Relaxed structures: C10H7N3

Biaxial strain was applied to C10H7N3 in the (010) plane. Positive strain is tensile. The atoms and the rest of the lattice relaxed, so that the only stress is the imposed one.

C10H7N3 (P-1), relaxed in r2SCAN+D3(BJ):
{"group": "P-1", "cell": {"a": 6.616, "b": 6.854, "c": 9.374, "alpha": 96.47, "beta": 104.52, "gamma": 98.27}, "sites": [["C", "2i", 0.1159, 0.1262, 0.2296], ["C", "2i", 0.1676, 0.1423, 0.3822], ["C", "2i", 0.1963, 0.6507, 0.3802], ["C", "2i", 0.2761, 0.1722, 0.1581], ["C", "2i", 0.2847, 0.673, 0.1414], ["C", "2i", 0.35, 0.7025, 0.2988], ["C", "2i", 0.3798, 0.2064, 0.4679], ["C", "2i", 0.4411, 0.2281, 0.6244], ["C", "2i", 0.4582, 0.7438, 0.6044], ["C", "2i", 0.4847, 0.2348, 0.2385], ["H", "2i", 0.0453, 0.1132, 0.439], ["H", "2i", 0.0479, 0.9166, 0.8356], ["H", "2i", 0.0484, 0.473, 0.8029], ["H", "2i", 0.0952, 0.4968, 0.6336], ["H", "2i", 0.2339, 0.1617, 0.0378], ["H", "2i", 0.3231, 0.1936, 0.6841], ["H", "2i", 0.3934, 0.7278, 0.8173], ["N", "2i", 0.0094, 0.4189, 0.6926], ["N", "2i", 0.2258, 0.6436, 0.0125], ["N", "2i", 0.2527, 0.6729, 0.5277]]}

C10H7N3 (P-1), relaxed in rVV10:
{"group": "P-1", "cell": {"a": 6.517, "b": 6.937, "c": 9.375, "alpha": 96.04, "beta": 104.93, "gamma": 97.42}, "sites": [["C", "2i", 0.1043, 0.1187, 0.224], ["C", "2i", 0.1562, 0.1353, 0.3777], ["C", "2i", 0.1992, 0.6495, 0.3794], ["C", "2i", 0.2672, 0.1673, 0.153], ["C", "2i", 0.2913, 0.6718, 0.1402], ["C", "2i", 0.3558, 0.7026, 0.2985], ["C", "2i", 0.3712, 0.2021, 0.4652], ["C", "2i", 0.4327, 0.2251, 0.6229], ["C", "2i", 0.464, 0.7459, 0.6067], ["C", "2i", 0.4788, 0.2325, 0.2351], ["H", "2i", 0.0309, 0.1054, 0.4338], ["H", "2i", 0.0496, 0.4758, 0.8056], ["H", "2i", 0.0622, 0.9254, 0.8425], ["H", "2i", 0.0964, 0.5002, 0.6347], ["H", "2i", 0.2248, 0.1573, 0.0319], ["H", "2i", 0.3121, 0.1903, 0.6822], ["H", "2i", 0.3975, 0.728, 0.8206], ["N", "2i", 0.0097, 0.4224, 0.6944], ["N", "2i", 0.2318, 0.6406, 0.0103], ["N", "2i", 0.2557, 0.672, 0.5284]]}

C10H7N3 (P-1), -1.2% biaxial strain in the (010) plane, relaxed in r2SCAN+D3(BJ):
{"group": "P-1", "cell": {"a": 6.563, "b": 6.898, "c": 9.259, "alpha": 96.35, "beta": 104.39, "gamma": 97.41}, "sites": [["C", "2i", 0.1119, 0.1252, 0.2269], ["C", "2i", 0.1642, 0.1401, 0.3811], ["C", "2i", 0.1992, 0.6517, 0.381], ["C", "2i", 0.2717, 0.173, 0.1539], ["C", "2i", 0.2862, 0.6733, 0.1391], ["C", "2i", 0.3526, 0.7041, 0.298], ["C", "2i", 0.3767, 0.2046, 0.4671], ["C", "2i", 0.4384, 0.2258, 0.6252], ["C", "2i", 0.4617, 0.7442, 0.6068], ["C", "2i", 0.4807, 0.2359, 0.2346], ["H", "2i", 0.0418, 0.1104, 0.439], ["H", "2i", 0.0447, 0.4708, 0.8037], ["H", "2i", 0.0524, 0.9173, 0.8384], ["H", "2i", 0.0927, 0.4955, 0.633], ["H", "2i", 0.2289, 0.1644, 0.0324], ["H", "2i", 0.3205, 0.1908, 0.6862], ["H", "2i", 0.3977, 0.7247, 0.8222], ["N", "2i", 0.0065, 0.4178, 0.6922], ["N", "2i", 0.2244, 0.6416, 0.0091], ["N", "2i", 0.2559, 0.6729, 0.5301]]}

C10H7N3 (P-1), -1.2% biaxial strain in the (010) plane, relaxed in rVV10:
{"group": "P-1", "cell": {"a": 6.44, "b": 7.0, "c": 9.263, "alpha": 95.63, "beta": 104.95, "gamma": 96.4}, "sites": [["C", "2i", 0.0989, 0.1182, 0.2214], ["C", "2i", 0.1519, 0.1335, 0.3768], ["C", "2i", 0.2016, 0.6497, 0.3804], ["C", "2i", 0.2616, 0.1684, 0.1488], ["C", "2i", 0.2925, 0.6715, 0.1381], ["C", "2i", 0.3582, 0.7041, 0.2978], ["C", "2i", 0.368, 0.2001, 0.4644], ["C", "2i", 0.4298, 0.223, 0.6237], ["C", "2i", 0.4676, 0.7459, 0.6091], ["C", "2i", 0.4742, 0.2338, 0.2311], ["H", "2i", 0.0265, 0.103, 0.4341], ["H", "2i", 0.0459, 0.4744, 0.8063], ["H", "2i", 0.0688, 0.9253, 0.845], ["H", "2i", 0.0946, 0.5005, 0.6343], ["H", "2i", 0.2181, 0.1603, 0.0264], ["H", "2i", 0.3092, 0.1878, 0.6843], ["H", "2i", 0.4022, 0.725, 0.8257], ["N", "2i", 0.0077, 0.4222, 0.6941], ["N", "2i", 0.2307, 0.6373, 0.0071], ["N", "2i", 0.2587, 0.6714, 0.5309]]}

C10H7N3 (P-1), +1.2% biaxial strain in the (010) plane, relaxed in r2SCAN+D3(BJ):
{"group": "P-1", "cell": {"a": 6.721, "b": 6.81, "c": 9.485, "alpha": 96.96, "beta": 104.38, "gamma": 99.57}, "sites": [["C", "2i", 0.1207, 0.128, 0.2339], ["C", "2i", 0.1722, 0.1456, 0.385], ["C", "2i", 0.195, 0.6508, 0.3798], ["C", "2i", 0.2797, 0.1715, 0.1631], ["C", "2i", 0.2835, 0.672, 0.1433], ["C", "2i", 0.3476, 0.701, 0.2992], ["C", "2i", 0.3832, 0.2085, 0.4696], ["C", "2i", 0.4445, 0.2309, 0.6245], ["C", "2i", 0.4559, 0.744, 0.6019], ["C", "2i", 0.487, 0.2331, 0.2425], ["H", "2i", 0.0418, 0.9143, 0.8306], ["H", "2i", 0.0501, 0.4733, 0.8018], ["H", "2i", 0.0511, 0.118, 0.4413], ["H", "2i", 0.0955, 0.4967, 0.6338], ["H", "2i", 0.2378, 0.1594, 0.0441], ["H", "2i", 0.3274, 0.1977, 0.6835], ["H", "2i", 0.3921, 0.7317, 0.8129], ["N", "2i", 0.0097, 0.4187, 0.6922], ["N", "2i", 0.2266, 0.6439, 0.0155], ["N", "2i", 0.2513, 0.6742, 0.5258]]}

C10H7N3 (P-1), +1.2% biaxial strain in the (010) plane, relaxed in rVV10:
{"group": "P-1", "cell": {"a": 6.594, "b": 6.883, "c": 9.488, "alpha": 96.62, "beta": 104.96, "gamma": 98.66}, "sites": [["C", "2i", 0.1059, 0.1212, 0.2276], ["C", "2i", 0.1582, 0.1386, 0.3797], ["C", "2i", 0.1965, 0.6501, 0.379], ["C", "2i", 0.2682, 0.1672, 0.1574], ["C", "2i", 0.2886, 0.6714, 0.1421], ["C", "2i", 0.3526, 0.7017, 0.2991], ["C", "2i", 0.3734, 0.204, 0.4665], ["C", "2i", 0.4356, 0.2275, 0.6226], ["C", "2i", 0.4623, 0.7463, 0.6046], ["C", "2i", 0.4798, 0.2309, 0.2387], ["H", "2i", 0.0338, 0.11, 0.4353], ["H", "2i", 0.0543, 0.4766, 0.8047], ["H", "2i", 0.0603, 0.9221, 0.8384], ["H", "2i", 0.0987, 0.5005, 0.6352], ["H", "2i", 0.2254, 0.1559, 0.0374], ["H", "2i", 0.3155, 0.1943, 0.6811], ["H", "2i", 0.3969, 0.732, 0.8164], ["N", "2i", 0.0128, 0.4216, 0.6942], ["N", "2i", 0.2321, 0.642, 0.0131], ["N", "2i", 0.2537, 0.6736, 0.5266]]}

C10H7N3 (P-1), +2.4% biaxial strain in the (010) plane, relaxed in r2SCAN+D3(BJ):
{"group": "P-1", "cell": {"a": 6.765, "b": 6.8, "c": 9.597, "alpha": 104.39, "beta": 97.2, "gamma": 99.94}, "sites": [["C", "2i", 0.1282, 0.1321, 0.2362], ["C", "2i", 0.1491, 0.1816, 0.3857], ["C", "2i", 0.1673, 0.2908, 0.1668], ["C", "2i", 0.2118, 0.3905, 0.4703], ["C", "2i", 0.2285, 0.496, 0.2463], ["C", "2i", 0.2366, 0.4502, 0.6236], ["C", "2i", 0.2553, 0.5513, 0.4003], ["C", "2i", 0.3034, 0.6562, 0.7], ["C", "2i", 0.3327, 0.7184, 0.8543], ["C", "2i", 0.3505, 0.8085, 0.6209], ["H", "2i", 0.0854, 0.9714, 0.1716], ["H", "2i", 0.1238, 0.0608, 0.4408], ["H", "2i", 0.1514, 0.2506, 0.0489], ["H", "2i", 0.2057, 0.3332, 0.6814], ["H", "2i", 0.2598, 0.6167, 0.1918], ["H", "2i", 0.4754, 0.052, 0.8011], ["H", "2i", 0.4974, 0.0968, 0.6346], ["N", "2i", 0.3246, 0.7539, 0.4763], ["N", "2i", 0.3594, 0.7726, 0.9808], ["N", "2i", 0.42, 0.0115, 0.6925]]}

C10H7N3 (P-1), +2.4% biaxial strain in the (010) plane, relaxed in rVV10:
{"group": "P-1", "cell": {"a": 6.673, "b": 6.852, "c": 9.601, "alpha": 97.12, "beta": 104.95, "gamma": 99.77}, "sites": [["C", "2i", 0.1072, 0.122, 0.2318], ["C", "2i", 0.1604, 0.1409, 0.3825], ["C", "2i", 0.1953, 0.6494, 0.3791], ["C", "2i", 0.268, 0.1655, 0.1619], ["C", "2i", 0.2863, 0.6696, 0.1442], ["C", "2i", 0.35, 0.6997, 0.2998], ["C", "2i", 0.3752, 0.2058, 0.468], ["C", "2i", 0.4384, 0.2303, 0.6226], ["C", "2i", 0.4618, 0.7465, 0.6025], ["C", "2i", 0.4792, 0.229, 0.2422], ["H", "2i", 0.0373, 0.1138, 0.4378], ["H", "2i", 0.0569, 0.4781, 0.8031], ["H", "2i", 0.0585, 0.9214, 0.8331], ["H", "2i", 0.0997, 0.5013, 0.6349], ["H", "2i", 0.2246, 0.1525, 0.0432], ["H", "2i", 0.3192, 0.1982, 0.6806], ["H", "2i", 0.3987, 0.7358, 0.8128], ["N", "2i", 0.0138, 0.4224, 0.6932], ["N", "2i", 0.2318, 0.6412, 0.0164], ["N", "2i", 0.2534, 0.6742, 0.5253]]}

C10H7N3 (P-1), +2.4% biaxial strain in the (010) plane, other dimensions held, relaxed in r2SCAN+D3(BJ):
{"group": "P-1", "cell": {"a": 6.804, "b": 6.847, "c": 9.597, "alpha": 96.67, "beta": 104.39, "gamma": 98.75}, "sites": [["C", "2i", 0.1374, 0.1273, 0.2408], ["C", "2i", 0.1875, 0.1477, 0.3901], ["C", "2i", 0.1913, 0.6471, 0.3784], ["C", "2i", 0.2788, 0.6675, 0.1443], ["C", "2i", 0.2939, 0.1696, 0.1705], ["C", "2i", 0.3414, 0.6958, 0.2984], ["C", "2i", 0.3948, 0.2122, 0.4735], ["C", "2i", 0.447, 0.7416, 0.5975], ["C", "2i", 0.4546, 0.2362, 0.6265], ["C", "2i", 0.4974, 0.233, 0.2489], ["H", "2i", 0.0221, 0.918, 0.8229], ["H", "2i", 0.0485, 0.4764, 0.8005], ["H", "2i", 0.0683, 0.1199, 0.446], ["H", "2i", 0.0936, 0.4981, 0.6339], ["H", "2i", 0.2529, 0.1542, 0.0528], ["H", "2i", 0.3395, 0.2034, 0.685], ["H", "2i", 0.3839, 0.7329, 0.8064], ["N", "2i", 0.0096, 0.4226, 0.6925], ["N", "2i", 0.2236, 0.6413, 0.0183], ["N", "2i", 0.2461, 0.6713, 0.5226]]}
